Relaxed structures: YInSe2

Films of YInSe2 with (11-20) faces were cut to different thicknesses. Each has the bulk's composition, and bare surfaces. Indices refer to the conventional cell of the ordered crystal (R3m). The in-plane lattice was held at the bulk's, and all atoms relaxed.

The (11-20) surface of YInSe2 (R3m), 4.0 Å film, relaxed in HSE06:
8
Lattice="8.2135 -0.0025 0 -2.0655 6.8322 0 0 0 15.0217" pbc="T T F"
In 3.269 1.871 6.12
Se 6.231 1.197 6.251
Se 0.043 5.905 6.395
Y -1.044 3.539 7.262
Y -0.011 0.123 7.76
Se 1.076 2.488 8.626
Se 5.198 4.613 8.771
In 2.236 5.287 8.901

The (11-20) surface of YInSe2 (R3m), 4.0 Å film, relaxed in PBEsol:
8
Lattice="8.0703 0.0003 0 -2.0272 6.7055 0 0 0 15.0217" pbc="T T F"
Se 6.098 0.987 6.358
In 3.236 1.996 6.387
Se 0.038 5.876 6.424
Y -1.017 3.424 7.095
Y -0.003 0.072 7.926
Se 1.052 2.523 8.598
In 2.222 5.349 8.634
Se 5.084 4.339 8.664

The (11-20) surface of YInSe2 (R3m), 4.0 Å film, relaxed in r2SCAN:
8
Lattice="8.1932 -0.0089 0 -2.0657 6.8329 0 0 0 15.0217" pbc="T T F"
In 3.261 1.889 6.151
Se 6.198 1.142 6.293
Se 0.049 5.937 6.412
Y -1.04 3.534 7.209
Y -0.007 0.118 7.813
Se 1.082 2.521 8.609
Se 5.165 4.559 8.729
In 2.228 5.306 8.87

The (11-20) surface of YInSe2 (R3m), 6.1 Å film, relaxed in HSE06:
12
Lattice="8.2135 -0.0025 0 -2.0655 6.8322 0 0 0 17.0433" pbc="T T F"
In 3.646 1.721 5.969
Se 6.422 0.969 6.246
Se -0.237 6.162 6.483
Y -1.021 3.537 6.708
Y 8.057 0.085 8.522
Se 0.912 2.818 8.522
Se 5.242 4.157 8.522
In 1.881 5.695 8.522
Y -1.021 3.537 10.336
Se -0.237 6.162 10.56
Se 6.422 0.969 10.797
In 3.646 1.721 11.074

The (11-20) surface of YInSe2 (R3m), 6.1 Å film, relaxed in PBEsol:
12
Lattice="8.0703 0.0003 0 -2.0272 6.7055 0 0 0 17.0433" pbc="T T F"
Se 6.327 0.898 6.251
In 3.59 1.778 6.303
Se -0.24 6.067 6.504
Y -0.993 3.451 6.711
Y 7.884 0.063 8.522
Se 0.941 2.772 8.522
Se 5.11 4.015 8.522
In 1.831 5.612 8.522
Y -0.993 3.451 10.332
Se -0.24 6.067 10.539
In 3.59 1.778 10.74
Se 6.327 0.898 10.792

The (11-20) surface of YInSe2 (R3m), 6.1 Å film, relaxed in r2SCAN:
12
Lattice="8.1932 -0.0089 0 -2.0657 6.8329 0 0 0 17.0433" pbc="T T F"
In 3.619 1.731 6
Se 6.385 0.952 6.26
Se -0.216 6.169 6.489
Y -1.02 3.534 6.695
Y 8.031 0.079 8.522
Se 0.912 2.818 8.522
Se 5.23 4.145 8.522
In 1.89 5.686 8.522
Y -1.02 3.534 10.348
Se -0.216 6.169 10.554
Se 6.385 0.952 10.783
In 3.619 1.731 11.043

The (11-20) surface of YInSe2 (R3m), 8.1 Å film, relaxed in HSE06:
16
Lattice="8.2135 -0.0025 0 -2.0655 6.8322 0 0 0 19.065" pbc="T T F"
Se 6.4 0.968 6.2
In 3.64 1.868 6.185
Se -0.146 6.102 6.427
Y -1.002 3.511 6.817
Y 8.109 0.049 8.303
In 2.091 5.581 8.333
Se 5.267 4.158 8.543
Se 0.852 2.783 8.629
Se -0.181 6.199 10.436
Se 6.3 0.742 10.522
In 3.124 2.165 10.732
Y 7.076 3.466 10.762
Y 0.031 0.094 12.248
Se 0.887 2.685 12.638
Se 5.368 4.384 12.865
In 2.607 5.284 12.88

The (11-20) surface of YInSe2 (R3m), 8.1 Å film, relaxed in PBEsol:
16
Lattice="8.0703 0.0003 0 -2.0272 6.7055 0 0 0 19.065" pbc="T T F"
Se 6.235 0.895 6.289
In 3.523 1.938 6.474
Se -0.113 6.009 6.486
Y -0.971 3.422 6.829
Y 7.972 0.034 8.331
In 2.121 5.503 8.355
Se 5.14 4.038 8.543
Se 0.874 2.727 8.64
Se -0.14 6.08 10.425
Se 6.154 0.686 10.522
In 3.135 2.15 10.71
Y 6.958 3.387 10.734
Y 0.043 0.069 12.236
Se 0.901 2.656 12.579
In 2.509 5.291 12.591
Se 5.222 4.248 12.776

The (11-20) surface of YInSe2 (R3m), 8.1 Å film, relaxed in r2SCAN:
16
Lattice="8.1932 -0.0089 0 -2.0657 6.8329 0 0 0 19.065" pbc="T T F"
Se 6.361 0.947 6.219
In 3.611 1.861 6.178
Se -0.117 6.117 6.45
Y -1 3.511 6.792
Y 8.084 0.045 8.31
In 2.08 5.579 8.373
Se 5.257 4.151 8.53
Se 0.853 2.787 8.612
Se 6.29 0.735 10.535
Se -0.18 6.204 10.453
In 3.113 2.163 10.692
Y 7.052 3.461 10.755
Y 0.033 0.094 12.273
Se 0.916 2.7 12.615
Se 5.328 4.364 12.846
In 2.578 5.277 12.887
